Relaxed structures: Gd3TaO7

In Gd3TaO7, one O atom in 28 (site 3 of 5) was replaced by F or Se. All runs used one cell of 44 atoms, in which the atoms and the lattice relaxed.

Gd3TaO7 (C2221), spin-polarized, relaxed in PBEsol:
{"group": "C222_1", "cell": {"a": 7.539, "b": 10.56, "c": 7.485}, "sites": [["Gd", "4a", 0.032, 0, 0], ["Gd", "8c", 0.2326, 0.2684, 0.7589], ["O", "4b", 0, 0.1286, 0.25], ["O", "4b", 0, 0.1383, 0.75], ["O", "4b", 0, 0.435, 0.75], ["O", "8c", 0.1787, 0.3721, 0.0431], ["O", "8c", 0.2046, 0.3778, 0.4764], ["Ta", "4a", 0.0014, 0.5, 0]]}

Gd3TaO7 (C2221), spin-polarized, relaxed in r2SCAN:
{"group": "C222_1", "cell": {"a": 7.59, "b": 10.627, "c": 7.523}, "sites": [["Gd", "4a", 0.032, 0, 0], ["Gd", "8c", 0.233, 0.2678, 0.7581], ["O", "4b", 0, 0.1288, 0.25], ["O", "4b", 0, 0.1386, 0.75], ["O", "4b", 0, 0.4369, 0.75], ["O", "8c", 0.1781, 0.3727, 0.0416], ["O", "8c", 0.2028, 0.3781, 0.476], ["Ta", "4a", 0.0017, 0.5, 0]]}

Gd3TaO7 (C2221), spin-polarized, relaxed in HSE06:
{"group": "C222_1", "cell": {"a": 7.618, "b": 10.626, "c": 7.513}, "sites": [["Gd", "4a", 0.0357, 0, 0], ["Gd", "8c", 0.2333, 0.2675, 0.7585], ["O", "4b", 0, 0.1285, 0.25], ["O", "4b", 0, 0.1393, 0.75], ["O", "4b", 0, 0.4375, 0.75], ["O", "8c", 0.1751, 0.3722, 0.0417], ["O", "8c", 0.2027, 0.3784, 0.4769], ["Ta", "4a", 0.0017, 0.5, 0]]}

Gd3TaO7 (C2221), spin-polarized, relaxed in PBE0:
{"group": "C222_1", "cell": {"a": 7.616, "b": 10.627, "c": 7.515}, "sites": [["Gd", "4a", 0.0352, 0, 0], ["Gd", "8c", 0.2333, 0.2675, 0.7585], ["O", "4b", 0, 0.1285, 0.25], ["O", "4b", 0, 0.1392, 0.75], ["O", "4b", 0, 0.4375, 0.75], ["O", "8c", 0.1754, 0.3723, 0.0416], ["O", "8c", 0.2027, 0.3784, 0.4768], ["Ta", "4a", 0.0017, 0.5, 0]]}

F substituting for O (site 3 of 5) in Gd3TaO7 (C2221), 1 in 28, spin-polarized, relaxed in PBEsol:
44
Lattice="-7.4913 0 0.0019 3.7438 -5.2968 7.5184 -3.7475 5.2968 7.5203" pbc="T T T"
O -3.75 -0.676 1.867
O -2.427 1.381 3.457
O -5.298 1.275 3.595
Gd -7.268 -0.058 3.772
Ta -3.739 -0.016 3.759
O -5.265 -1.324 3.942
O -2.35 -1.331 4.051
Gd 1.745 -2.854 5.591
O -0.001 -1.473 5.639
O -3.747 0.675 5.64
O -7.493 1.339 5.641
Gd -1.947 2.387 5.566
F -3.747 3.835 5.64
Gd -1.748 -2.854 5.688
Gd -5.547 2.387 5.715
O -5.144 -1.331 7.23
O -8.84 3.918 7.167
O -2.229 -1.324 7.338
O -5.932 4.034 7.3
Gd -0.226 -0.058 7.509
Ta -3.755 -0.016 7.522
Ta -7.508 5.286 7.507
Gd 3.552 -5.15 7.639
O 1.497 -3.972 7.738
O -2.196 1.275 7.686
O -1.442 -4.003 7.828
O -5.067 1.381 7.824
Gd -9.232 2.826 9.319
O -3.784 -3.818 9.444
Gd -5.52 -2.417 9.378
O -0.033 -1.341 9.412
O -3.744 -0.676 9.413
O -7.457 1.478 9.357
Gd -5.721 2.879 9.423
O -3.717 3.955 9.387
Gd -2.009 -2.47 9.483
O -2.308 1.293 10.972
O -5.247 1.325 11.062
Gd -7.303 0.147 11.161
Ta -3.733 -0.01 11.294
O -5.31 -1.263 11.501
O -2.402 -1.379 11.634
O -3.749 0.716 13.16
O -7.494 1.32 13.161

F substituting for O (site 3 of 5) in Gd3TaO7 (C2221), 1 in 28, spin-polarized, relaxed in r2SCAN:
44
Lattice="-7.5229 0 0.0013 3.7603 -5.3175 7.5658 -3.7626 5.3175 7.5671" pbc="T T T"
O -3.765 -0.659 1.876
O -2.41 1.38 3.505
O -5.323 1.281 3.621
Gd -7.314 -0.058 3.794
Ta -3.752 -0.015 3.779
O -5.291 -1.327 3.962
O -2.342 -1.331 4.055
Gd 1.753 -2.858 5.634
Gd -1.955 2.402 5.611
Gd -1.755 -2.858 5.715
O -0.001 -1.472 5.675
O -3.762 0.655 5.675
O -7.524 1.35 5.676
Gd -5.569 2.402 5.74
F -3.762 3.852 5.675
O -8.9 3.942 7.228
O -5.183 -1.331 7.296
O -5.953 4.048 7.342
O -2.234 -1.327 7.389
Gd -0.211 -0.058 7.557
Ta -3.772 -0.015 7.572
Ta -7.54 5.309 7.555
Gd 3.584 -5.173 7.685
O -2.202 1.281 7.73
O 1.508 -3.992 7.784
O -5.114 1.38 7.846
O -1.462 -4.022 7.859
Gd -5.541 -2.434 9.446
O -7.492 1.477 9.421
Gd -9.271 2.835 9.382
O -3.733 3.971 9.443
O -3.796 -3.84 9.497
Gd -2.016 -2.483 9.536
O -0.031 -1.347 9.473
O -3.76 -0.659 9.474
Gd -5.746 2.883 9.472
O -5.272 1.326 11.132
O -2.302 1.296 11.058
Gd -7.349 0.145 11.232
Ta -3.747 -0.008 11.363
O -5.334 -1.269 11.576
O -2.388 -1.376 11.69
O -3.764 0.695 13.242
O -7.525 1.319 13.243

F substituting for O (site 3 of 5) in Gd3TaO7 (C2221), 1 in 28, spin-polarized, relaxed in PBE0:
44
Lattice="-7.5527 0 0.0008 3.7756 -5.3162 7.5473 -3.7771 5.3162 7.5482" pbc="T T T"
O -3.775 -0.719 1.909
O -2.484 1.394 3.474
O -5.337 1.267 3.609
Gd -7.289 -0.064 3.799
Ta -3.761 -0.014 3.774
O -5.296 -1.317 3.979
O -2.391 -1.322 4.088
Gd 1.764 -2.883 5.613
Gd -1.939 2.457 5.601
Gd -1.765 -2.883 5.709
O -0.001 -1.496 5.661
O -3.777 0.691 5.661
O -7.553 1.36 5.662
Gd -5.615 2.457 5.722
F -3.777 3.845 5.661
O -5.163 -1.322 7.234
O -2.257 -1.317 7.343
O -8.934 3.929 7.251
O -5.957 4.054 7.363
Gd -0.264 -0.064 7.523
Ta -3.793 -0.014 7.549
Ta -0.011 -5.277 7.555
Gd 3.607 -5.167 7.686
O 1.533 -3.976 7.749
O -2.217 1.267 7.713
O -1.521 -4.029 7.818
O -5.069 1.394 7.849
Gd -5.566 -2.424 9.419
O -0.04 -1.348 9.419
O -3.779 -0.719 9.414
O -7.506 1.475 9.371
Gd -9.294 2.834 9.35
O -3.825 -3.841 9.5
Gd -2.037 -2.482 9.52
Gd -5.765 2.893 9.451
O -3.738 3.968 9.451
O -5.312 1.34 11.121
O -2.257 1.287 11.051
Gd -7.385 0.149 11.184
Ta -3.767 0.039 11.315
O -5.374 -1.262 11.507
O -2.397 -1.387 11.62
O -3.778 0.604 13.209
O -7.554 1.307 13.209

Se substituting for O (site 3 of 5) in Gd3TaO7 (C2221), 1 in 28, spin-polarized, relaxed in PBEsol:
44
Lattice="-7.6951 0 0.019 3.8288 -5.3307 7.4933 -3.8663 5.3307 7.5123" pbc="T T T"
O 0.068 -1.295 1.853
O -3.946 -0.68 1.876
O -2.647 1.405 3.371
O -5.477 1.242 3.667
Gd -7.341 -0.124 3.797
Ta -3.864 -0.033 3.753
O -5.414 -1.376 3.913
O -2.452 -1.325 4.032
Gd -1.902 2.313 5.422
O -3.862 -3.739 5.637
Gd 1.775 -2.888 5.551
O -0.014 -1.526 5.627
O -3.862 0.569 5.637
O -7.709 1.191 5.646
Gd -1.803 -2.888 5.703
Gd -5.821 2.313 5.851
O -8.773 3.777 7.051
O -5.271 -1.325 7.241
O -2.309 -1.376 7.36
Gd -0.382 -0.124 7.477
Ta -3.86 -0.033 7.521
O -6.118 4.099 7.454
Ta -7.74 5.294 7.502
O -2.246 1.242 7.606
Gd 3.505 -5.013 7.728
O 1.471 -3.959 7.72
O -1.539 -4.117 7.848
O -5.076 1.405 7.902
O -7.64 1.595 9.218
Gd -9.504 2.821 9.224
Gd -5.732 -2.362 9.357
O -0.096 -1.295 9.401
O -3.777 -0.68 9.398
Gd -5.857 2.968 9.429
O -3.949 -3.736 9.568
Gd -2.086 -2.509 9.562
O -2.355 1.213 10.918
Gd -7.399 0.318 11.039
O -5.365 1.372 11.047
O -5.472 -1.232 11.331
Ta -3.85 -0.037 11.284
O -2.816 -1.553 11.734
Se -0.033 -1.309 13.13
O -3.88 0.738 13.139

Se substituting for O (site 3 of 5) in Gd3TaO7 (C2221), 1 in 28, spin-polarized, relaxed in r2SCAN:
44
Lattice="-7.7601 0 0.0199 3.8603 -5.3659 7.529 -3.8998 5.3659 7.549" pbc="T T T"
O 0.067 -1.306 1.862
O -3.983 -0.663 1.886
O -2.668 1.403 3.404
O -5.51 1.249 3.684
Gd -7.396 -0.121 3.813
Ta -3.893 -0.033 3.772
O -5.45 -1.379 3.933
O -2.486 -1.334 4.039
Gd -1.908 2.34 5.452
Gd 1.792 -2.901 5.578
O -3.895 -3.757 5.664
Gd -1.821 -2.901 5.731
O -0.015 -1.539 5.654
O -3.895 0.541 5.664
O -7.775 1.201 5.674
Gd -5.881 2.34 5.877
O -8.839 3.807 7.1
O -5.304 -1.334 7.29
O -2.34 -1.379 7.395
Gd -0.394 -0.121 7.515
O -6.186 4.13 7.495
Ta -7.809 5.33 7.541
Ta -3.897 -0.033 7.556
O -2.28 1.249 7.645
Gd 3.522 -5.049 7.759
O 1.472 -3.99 7.756
O -1.541 -4.147 7.876
O -5.122 1.403 7.924
O -7.709 1.609 9.27
Gd -9.586 2.84 9.273
Gd -5.786 -2.388 9.406
O -0.097 -1.306 9.447
O -3.807 -0.663 9.442
Gd -5.904 2.978 9.471
O -3.981 -3.757 9.608
Gd -2.104 -2.526 9.605
O -2.389 1.219 10.981
Gd -7.451 0.317 11.099
O -5.401 1.376 11.102
Ta -3.88 -0.036 11.336
O -5.503 -1.236 11.383
O -2.851 -1.559 11.778
Se -0.035 -1.329 13.193
O -3.915 0.723 13.203

Se substituting for O (site 3 of 5) in Gd3TaO7 (C2221), 1 in 28, spin-polarized, relaxed in HSE06:
44
Lattice="-7.7859 0 0.0233 3.8698 -5.3684 7.5203 -3.916 5.3684 7.5436" pbc="T T T"
O 0.056 -1.307 1.87
O -4.001 -0.651 1.886
O -2.672 1.396 3.416
O -5.524 1.252 3.686
Gd -7.404 -0.118 3.813
Ta -3.906 -0.033 3.771
O -5.47 -1.372 3.929
O -2.524 -1.349 4.029
Gd -1.91 2.351 5.45
Gd 1.801 -2.897 5.568
O -0.017 -1.541 5.649
O -3.91 -3.769 5.661
Gd -1.836 -2.897 5.73
O -3.91 0.522 5.661
O -7.803 1.206 5.672
Gd -5.911 2.351 5.871
O -8.874 3.821 7.105
O -5.297 -1.349 7.292
O -2.351 -1.372 7.392
Gd -0.417 -0.118 7.508
O -6.215 4.131 7.497
Ta -7.84 5.337 7.539
Ta -3.914 -0.033 7.551
O -2.297 1.252 7.636
O 1.475 -3.998 7.743
Gd 3.498 -5.069 7.751
O -1.508 -4.125 7.868
O -5.148 1.396 7.905
O -7.748 1.611 9.282
Gd -9.623 2.84 9.272
Gd -5.806 -2.401 9.398
O -0.091 -1.307 9.428
O -3.82 -0.651 9.435
Gd -5.93 2.967 9.466
O -3.989 -3.758 9.583
Gd -2.113 -2.528 9.593
O -2.443 1.244 10.973
Gd -7.449 0.299 11.091
O -5.426 1.37 11.098
Ta -3.897 -0.031 11.326
O -5.522 -1.237 11.368
O -2.863 -1.547 11.76
Se -0.04 -1.338 13.181
O -3.933 0.716 13.193

Se substituting for O (site 3 of 5) in Gd3TaO7 (C2221), 1 in 28, spin-polarized, relaxed in PBE0:
44
Lattice="-7.784 0 0.0229 3.8692 -5.3687 7.5216 -3.9148 5.3687 7.5446" pbc="T T T"
O 0.057 -1.307 1.869
O -3.999 -0.652 1.886
O -2.671 1.396 3.416
O -5.522 1.251 3.686
Gd -7.404 -0.118 3.813
Ta -3.906 -0.033 3.771
O -5.468 -1.372 3.929
O -2.521 -1.348 4.03
Gd -1.91 2.35 5.451
Gd 1.801 -2.897 5.57
O -0.017 -1.541 5.65
O -3.909 -3.769 5.661
Gd -1.835 -2.897 5.73
O -3.909 0.523 5.661
O -7.801 1.206 5.673
Gd -5.909 2.35 5.871
O -8.871 3.821 7.106
O -5.297 -1.348 7.293
O -2.35 -1.372 7.394
Gd -0.414 -0.118 7.51
O -6.213 4.132 7.497
Ta -7.837 5.337 7.539
Ta -3.913 -0.033 7.552
O -2.296 1.251 7.637
O 1.475 -3.998 7.745
Gd 3.501 -5.068 7.752
O -1.511 -4.127 7.869
O -5.147 1.396 7.906
O -7.745 1.61 9.281
Gd -9.621 2.841 9.273
Gd -5.805 -2.401 9.4
O -0.091 -1.307 9.431
O -3.819 -0.652 9.437
Gd -5.928 2.968 9.467
O -3.988 -3.759 9.587
Gd -2.112 -2.528 9.594
O -2.438 1.242 10.976
Gd -7.45 0.301 11.093
O -5.424 1.371 11.1
Ta -3.896 -0.032 11.328
O -5.52 -1.237 11.37
O -2.862 -1.548 11.761
Se -0.04 -1.337 13.183
O -3.932 0.716 13.194
